Fe2NiPt (Pmmm)

Fe2NiPt was built from Fe2CoCu (Pmmm; itself made from NiFe by substitution) by replacing Cu by Pt, then replacing Co by Ni.

PBEsol: plane-wave DFT (VASP), gave the structure
SevenNet-l3i5: machine-learned potential, relaxed for itself

Computing times, on virtual CPUs of a shared server
Method | k-points | One run
PBEsol (VASP) | 13×10×7 | 1.8 min on 2 CPUs
SevenNet-l3i5 | n/a | under 1 s on 1 CPU
One run is the wall time to compute the 4-atom cell from scratch, at fixed geometry with those k-points, plus any analysis of its bands, orbitals and charges, which differs between methods.

The density of states is a broadened average over interpolated bands, and can be 20% or more from the value at the Fermi level itself. Bulk Fe2NiPt (Fe2NiPt) was computed with parallel spins. At its relaxed geometry under PBEsol, the lower of two antiparallel starts ends about 20 meV per magnetic atom higher, and no other order was tried.

Property | PBEsol | SevenNet-l3i5
Formation energy (eV/atom) | −0.121 | −0.199
Spin moment per atom (μB) | 1.60 | n/a
Volume per atom (Å³) | 12.16 | 12.82
Bulk modulus (GPa) | n/a | 169
Density of states within 0.4 eV of E_F (states/eV per atom) | 0.80 | n/a

It has no band gap in PBEsol.

At 0 K, SevenNet-l3i5 finds it unstable, with imaginary vibration in a supercell of 64 atoms (down to 65i cm⁻¹).

The crystal is orthorhombic (Pmmm). Its primitive cell in fractional coordinates:
a, b, c = 2.613, 3.614, 5.151 Å; α, β, γ = 90°, 90°, 90°
Fe 0 0 0.7663
Fe 0 0 0.2337
Ni 0.5 0.5 0
Pt 0.5 0.5 0.5